Relaxed structures: GeSb2Se2Te2

In GeSb2Se2Te2, every Sb atom was replaced by Sc or Bi. Each began in the structure of GeSb2Se2Te2, and the atoms and the lattice relaxed within its symmetry.

GeSb2Se2Te2 (Imm2), unstable to distortion according to a learned potential, relaxed in PBE (VASP):
{"group": "Imm2", "cell": {"a": 5.832, "b": 6.063, "c": 12.116}, "sites": [["Ge", "2a", 0, 0, 0.031], ["Sb", "2a", 0, 0, 0.5148], ["Sb", "2b", 0, 0.5, 0.7533], ["Se", "2a", 0, 0, 0.2338], ["Se", "2b", 0, 0.5, 0.9832], ["Te", "2a", 0, 0, 0.7461], ["Te", "2b", 0, 0.5, 0.4878]]}

GeSb2Se2Te2 (Imm2), unstable to distortion according to a learned potential, relaxed in PBEsol (SIESTA):
{"group": "Imm2", "cell": {"a": 5.8, "b": 5.998, "c": 11.828}, "sites": [["Ge", "2a", 0, 0, 0.0274], ["Sb", "2a", 0, 0, 0.5126], ["Sb", "2b", 0, 0.5, 0.7521], ["Se", "2a", 0, 0, 0.2376], ["Se", "2b", 0, 0.5, 0.9886], ["Te", "2a", 0, 0, 0.7509], ["Te", "2b", 0, 0.5, 0.4808]]}

GeSc2Se2Te2 (Imm2), unstable to distortion according to a learned potential, relaxed in PBE (VASP):
{"group": "Imm2", "cell": {"a": 5.666, "b": 5.806, "c": 11.381}, "sites": [["Ge", "2a", 0, 0, 0.0247], ["Sc", "2a", 0, 0, 0.4921], ["Sc", "2b", 0, 0.5, 0.7536], ["Se", "2a", 0, 0, 0.2548], ["Se", "2b", 0, 0.5, 0.9896], ["Te", "2a", 0, 0, 0.7423], ["Te", "2b", 0, 0.5, 0.4929]]}

GeSc2Se2Te2 (Imm2), unstable to distortion according to a learned potential, relaxed in PBEsol (SIESTA):
{"group": "Imm2", "cell": {"a": 5.598, "b": 5.739, "c": 11.218}, "sites": [["Ge", "2a", 0, 0, 0.0217], ["Sc", "2a", 0, 0, 0.4931], ["Sc", "2b", 0, 0.5, 0.753], ["Se", "2a", 0, 0, 0.2563], ["Se", "2b", 0, 0.5, 0.9916], ["Te", "2a", 0, 0, 0.7444], ["Te", "2b", 0, 0.5, 0.49]]}

GeBi2Se2Te2 (Imm2), unstable to distortion according to a learned potential, relaxed in PBE (VASP):
{"group": "Imm2", "cell": {"a": 5.935, "b": 6.198, "c": 12.389}, "sites": [["Bi", "2a", 0, 0, 0.5164], ["Bi", "2b", 0, 0.5, 0.7532], ["Ge", "2a", 0, 0, 0.0298], ["Se", "2a", 0, 0, 0.2281], ["Se", "2b", 0, 0.5, 0.985], ["Te", "2a", 0, 0, 0.7493], ["Te", "2b", 0, 0.5, 0.4882]]}

GeBi2Se2Te2 (Imm2), unstable to distortion according to a learned potential, relaxed in PBEsol (SIESTA):
{"group": "Imm2", "cell": {"a": 5.901, "b": 6.118, "c": 12.011}, "sites": [["Bi", "2a", 0, 0, 0.5133], ["Bi", "2b", 0, 0.5, 0.7517], ["Ge", "2a", 0, 0, 0.026], ["Se", "2a", 0, 0, 0.2333], ["Se", "2b", 0, 0.5, 0.9912], ["Te", "2a", 0, 0, 0.7552], ["Te", "2b", 0, 0.5, 0.4793]]}
